Relaxed structures: PbCdSn2Se4

In PbCdSn2Se4, every Cd atom was replaced by Zn or Hg. Each began in the structure of PbCdSn2Se4, and the atoms and the lattice relaxed within its symmetry.

PbCdSn2Se4 (C2/m), relaxed in HISS+SOC (our DFT code):
{"group": "C2/m", "cell": {"a": 13.926, "b": 4.23, "c": 7.392, "beta": 100.56}, "sites": [["Cd", "2d", 0, 0.5, 0.5], ["Pb", "2a", 0, 0, 0], ["Se", "4i", 0.1201, 0, 0.3909], ["Se", "4i", 0.1222, 0.5, 0.8508], ["Sn", "4i", 0.2429, 0, 0.7376]]}

PbCdSn2Se4 (C2/m), relaxed in LDA (CP2K):
{"group": "C2/m", "cell": {"a": 13.651, "b": 4.157, "c": 7.201, "beta": 99.8}, "sites": [["Cd", "2d", 0, 0.5, 0.5], ["Pb", "2a", 0, 0, 0], ["Se", "4i", 0.1179, 0, 0.3875], ["Se", "4i", 0.1267, 0.5, 0.8629], ["Sn", "4i", 0.2486, 0.5, 0.253]]}

PbZnSn2Se4 (C2/m), unstable to distortion according to a learned potential, relaxed in LDA (CP2K):
{"group": "C2/m", "cell": {"a": 13.377, "b": 4.088, "c": 7.182, "beta": 101.2}, "sites": [["Pb", "2a", 0, 0, 0], ["Se", "4i", 0.1125, 0, 0.3981], ["Se", "4i", 0.1198, 0.5, 0.8388], ["Sn", "4i", 0.2461, 0.5, 0.2563], ["Zn", "2d", 0, 0.5, 0.5]]}

PbHgSn2Se4 (C2/m), unstable to distortion according to a learned potential, relaxed in r2SCAN (VASP):
{"group": "C2/m", "cell": {"a": 14.043, "b": 4.222, "c": 7.362, "beta": 97.69}, "sites": [["Hg", "2d", 0, 0.5, 0.5], ["Pb", "2a", 0, 0, 0], ["Se", "4i", 0.1167, 0, 0.3848], ["Se", "4i", 0.1355, 0.5, 0.8815], ["Sn", "4i", 0.2453, 0.5, 0.2492]]}

PbHgSn2Se4 (C2/m), unstable to distortion according to a learned potential, relaxed in HISS+SOC (our DFT code):
{"group": "C2/m", "cell": {"a": 14.119, "b": 4.171, "c": 7.325, "beta": 96.97}, "sites": [["Hg", "2d", 0, 0.5, 0.5], ["Pb", "2a", 0, 0, 0], ["Se", "4i", 0.1111, 0, 0.3838], ["Se", "4i", 0.1377, 0.5, 0.8844], ["Sn", "4i", 0.2444, 0.5, 0.246]]}

PbHgSn2Se4 (C2/m), unstable to distortion according to a learned potential, relaxed in LDA (CP2K):
{"group": "C2/m", "cell": {"a": 13.604, "b": 4.147, "c": 7.211, "beta": 98.66}, "sites": [["Hg", "2d", 0, 0.5, 0.5], ["Pb", "2a", 0, 0, 0], ["Se", "4i", 0.1186, 0, 0.3842], ["Se", "4i", 0.1322, 0.5, 0.8767], ["Sn", "4i", 0.2458, 0.5, 0.2505]]}

PbZnSn2Se4 (C2/m), held on the lattice of PbCdSn2Se4, relaxed in PBEsol (our DFT code):
{"group": "C2/m", "cell": {"a": 13.773, "b": 4.196, "c": 7.289, "beta": 100.01}, "sites": [["Pb", "2a", 0, 0, 0], ["Se", "4i", 0.1113, 0.5, 0.8196], ["Se", "4i", 0.1182, 0, 0.3956], ["Sn", "4i", 0.248, 0, 0.7355], ["Zn", "2d", 0, 0.5, 0.5]]}

PbZnSn2Se4 (C2/m), held on the lattice of PbCdSn2Se4, relaxed in r2SCAN (VASP):
{"group": "C2/m", "cell": {"a": 13.955, "b": 4.246, "c": 7.405, "beta": 100.46}, "sites": [["Pb", "2a", 0, 0, 0], ["Se", "4i", 0.1023, 0.5, 0.8054], ["Se", "4i", 0.127, 0, 0.3907], ["Sn", "4i", 0.2437, 0, 0.7299], ["Zn", "2d", 0, 0.5, 0.5]]}

PbZnSn2Se4 (C2/m), held on the lattice of PbCdSn2Se4, relaxed in HISS+SOC (our DFT code):
{"group": "C2/m", "cell": {"a": 13.924, "b": 4.231, "c": 7.393, "beta": 100.56}, "sites": [["Pb", "2a", 0, 0, 0], ["Se", "4i", 0.1008, 0.5, 0.8045], ["Se", "4i", 0.1292, 0, 0.3892], ["Sn", "4i", 0.2416, 0, 0.7277], ["Zn", "2d", 0, 0.5, 0.5]]}

PbZnSn2Se4 (C2/m), held on the lattice of PbCdSn2Se4, relaxed in LDA (CP2K):
{"group": "C2/m", "cell": {"a": 13.653, "b": 4.156, "c": 7.201, "beta": 99.8}, "sites": [["Pb", "2a", 0, 0, 0], ["Se", "4i", 0.1141, 0, 0.3965], ["Se", "4i", 0.1165, 0.5, 0.8328], ["Sn", "4i", 0.2499, 0, 0.7393], ["Zn", "2d", 0, 0.5, 0.5]]}
